Relaxed structures: BeTa2

One point defect at a time was put into BeTa2: Be vacancy; Be-on-Ta antisite. The perfect cell has 24 atoms. Its lattice was held, and the atoms relaxed.

A neutral Be vacancy in BeTa2 (I4/mcm), 24-atom cell, relaxed in PBEsol (GPAW):
{"group": "I422", "cell": {"a": 8.477, "c": 9.692}, "sites": [["Be", "2b", 0, 0, 0.5], ["Be", "4c", 0, 0.5, 0], ["Be", "4d", 0, 0.5, 0.25], ["Be", "4e", 0, 0, 0.2647], ["Ta", "16k", 0.0868, 0.2474, 0.873], ["Ta", "16k", 0.0913, 0.2515, 0.377]]}

A neutral Be-on-Ta antisite in BeTa2 (I4/mcm), 24-atom cell, relaxed in PBEsol (GPAW):
{"group": "Imm2", "cell": {"a": 8.477, "b": 9.692, "c": 8.477}, "sites": [["Be", "2a", 0, 0, 0.1875], ["Be", "8e", 0.247, 0.1233, 0.2477], ["Be", "8e", 0.2482, 0.1247, 0.7491], ["Ta", "2a", 0, 0, 0.8534], ["Ta", "2b", 0, 0.5, 0.1626], ["Ta", "2b", 0, 0.5, 0.8355], ["Ta", "4c", 0.1584, 0.5, 0.4947], ["Ta", "4c", 0.1601, 0, 0.5011], ["Ta", "4d", 0, 0.2494, 0.6599], ["Ta", "4d", 0, 0.2514, 0.34], ["Ta", "8e", 0.1607, 0.2534, 0.9957]]}
